Relaxed structures: SnCdSe2

A uniaxial stress strained a sheet of SnCdSe2 along a shortest lattice vector. Positive strain is tensile. The atoms and the rest of the lattice relaxed, so that the only stress is the imposed one.

A sheet of SnCdSe2, relaxed in r2SCAN (VASP):
4
Lattice="-2.0133 -5.5971 0 4.0265 0 0 0 0 16.4754" pbc="T T F"
Se 0 -3.128 6.512
Cd 2.013 -4.286 7.79
Sn 0 -1.399 8.458
Se 2.013 -2.381 9.886

A sheet of SnCdSe2, relaxed in PBE (GPAW):
4
Lattice="-2.0393 -5.6294 0 4.0786 0 0 0 0 16.4754" pbc="T T F"
Se 0 -3.168 6.502
Cd 2.039 -4.292 7.793
Sn 0 -1.402 8.456
Se 2.039 -2.398 9.895

A sheet of SnCdSe2, relaxed in r2SCAN+D3(BJ) (GPAW):
4
Lattice="-1.9994 -5.5547 0 3.9988 0 0 0 0 16.4754" pbc="T T F"
Se 0 -3.095 6.506
Cd 1.999 -4.256 7.785
Sn 0 -1.386 8.463
Se 1.999 -2.372 9.892

A sheet of SnCdSe2, +0.75% uniaxial strain along a shortest lattice vector, relaxed in r2SCAN (VASP):
4
Lattice="-2.0285 -5.5923 0 4.0569 0 0 0 0 16.4754" pbc="T T F"
Se 0 -3.136 6.519
Cd 2.028 -4.278 7.791
Sn 0 -1.397 8.457
Se 2.028 -2.373 9.88

A sheet of SnCdSe2, +0.75% uniaxial strain along a shortest lattice vector, relaxed in PBEsol (VASP):
4
Lattice="-2.0127 -5.5428 0 4.0254 0 0 0 0 16.4754" pbc="T T F"
Se 0 -3.122 6.511
Cd 2.013 -4.223 7.808
Sn 0 -1.377 8.446
Se 2.013 -2.364 9.881

A sheet of SnCdSe2, +0.75% uniaxial strain along a shortest lattice vector, relaxed in PBE (GPAW):
4
Lattice="-2.055 -5.6244 0 4.1099 0 0 0 0 16.4754" pbc="T T F"
Se 0 -3.176 6.509
Cd 2.055 -4.283 7.793
Sn 0 -1.401 8.455
Se 2.055 -2.389 9.888

A sheet of SnCdSe2, +0.75% uniaxial strain along a shortest lattice vector, relaxed in r2SCAN+D3(BJ) (GPAW):
4
Lattice="-2.0143 -5.5496 0 4.0286 0 0 0 0 16.4754" pbc="T T F"
Se 0 -3.102 6.513
Cd 2.014 -4.248 7.784
Sn 0 -1.384 8.463
Se 2.014 -2.365 9.886

A sheet of SnCdSe2, +1.5% uniaxial strain along a shortest lattice vector, relaxed in r2SCAN (VASP):
4
Lattice="-2.0436 -5.5887 0 4.0871 0 0 0 0 16.4754" pbc="T T F"
Se 0 -3.146 6.526
Cd 2.044 -4.271 7.792
Sn 0 -1.396 8.455
Se 2.044 -2.365 9.873

A sheet of SnCdSe2, +1.5% uniaxial strain along a shortest lattice vector, relaxed in PBEsol (VASP):
4
Lattice="-2.0277 -5.5369 0 4.0553 0 0 0 0 16.4754" pbc="T T F"
Se 0 -3.128 6.518
Cd 2.028 -4.214 7.808
Sn 0 -1.375 8.447
Se 2.028 -2.356 9.874

A sheet of SnCdSe2, +1.5% uniaxial strain along a shortest lattice vector, relaxed in PBE (GPAW):
4
Lattice="-2.0703 -5.6193 0 4.1405 0 0 0 0 16.4754" pbc="T T F"
Se 0 -3.184 6.517
Cd 2.07 -4.274 7.793
Sn 0 -1.399 8.455
Se 2.07 -2.382 9.881

A sheet of SnCdSe2, +1.5% uniaxial strain along a shortest lattice vector, relaxed in r2SCAN+D3(BJ) (GPAW):
4
Lattice="-2.0293 -5.545 0 4.0586 0 0 0 0 16.4754" pbc="T T F"
Se 0 -3.11 6.52
Cd 2.029 -4.24 7.785
Sn 0 -1.383 8.462
Se 2.029 -2.357 9.88

A sheet of SnCdSe2, +3% uniaxial strain along a shortest lattice vector, relaxed in r2SCAN (VASP):
4
Lattice="-2.0738 -5.5783 0 4.1475 0 0 0 0 16.4754" pbc="T T F"
Se 0 -3.16 6.54
Cd 2.074 -4.254 7.792
Sn 0 -1.393 8.455
Se 2.074 -2.349 9.859

A sheet of SnCdSe2, +3% uniaxial strain along a shortest lattice vector, relaxed in PBEsol (VASP):
4
Lattice="-2.0576 -5.526 0 4.1153 0 0 0 0 16.4754" pbc="T T F"
Se 0 -3.143 6.532
Cd 2.058 -4.197 7.806
Sn 0 -1.372 8.447
Se 2.058 -2.34 9.861

A sheet of SnCdSe2, +3% uniaxial strain along a shortest lattice vector, relaxed in PBE (GPAW):
4
Lattice="-2.1009 -5.6092 0 4.2017 0 0 0 0 16.4754" pbc="T T F"
Se 0 -3.199 6.531
Cd 2.101 -4.257 7.793
Sn 0 -1.396 8.455
Se 2.101 -2.366 9.867

A sheet of SnCdSe2, +3% uniaxial strain along a shortest lattice vector, relaxed in r2SCAN+D3(BJ) (GPAW):
4
Lattice="-2.0593 -5.535 0 4.1186 0 0 0 0 16.4754" pbc="T T F"
Se 0 -3.125 6.533
Cd 2.059 -4.224 7.785
Sn 0 -1.38 8.462
Se 2.059 -2.342 9.866

A sheet of SnCdSe2, +3% uniaxial strain along a shortest lattice vector, other dimensions held, relaxed in r2SCAN (VASP):
4
Lattice="-2.0738 -5.5978 0 4.1475 0 0 0 0 16.4754" pbc="T T F"
Se 0 -3.175 6.544
Cd 2.074 -4.27 7.798
Sn 0 -1.398 8.45
Se 2.074 -2.354 9.854

A sheet of SnCdSe2, +3% uniaxial strain along a shortest lattice vector, other dimensions held, relaxed in PBEsol (VASP):
4
Lattice="-2.0576 -5.5483 0 4.1153 0 0 0 0 16.4754" pbc="T T F"
Se 0 -3.158 6.537
Cd 2.058 -4.216 7.811
Sn 0 -1.377 8.442
Se 2.058 -2.346 9.856

A sheet of SnCdSe2, +3% uniaxial strain along a shortest lattice vector, other dimensions held, relaxed in PBE (GPAW):
4
Lattice="-2.1009 -5.6295 0 4.2017 0 0 0 0 16.4754" pbc="T T F"
Se 0 -3.213 6.536
Cd 2.101 -4.274 7.798
Sn 0 -1.401 8.45
Se 2.101 -2.371 9.863

A sheet of SnCdSe2, +3% uniaxial strain along a shortest lattice vector, other dimensions held, relaxed in r2SCAN+D3(BJ) (GPAW):
4
Lattice="-2.0593 -5.5546 0 4.1186 0 0 0 0 16.4754" pbc="T T F"
Se 0 -3.139 6.538
Cd 2.059 -4.24 7.79
Sn 0 -1.384 8.457
Se 2.059 -2.346 9.862
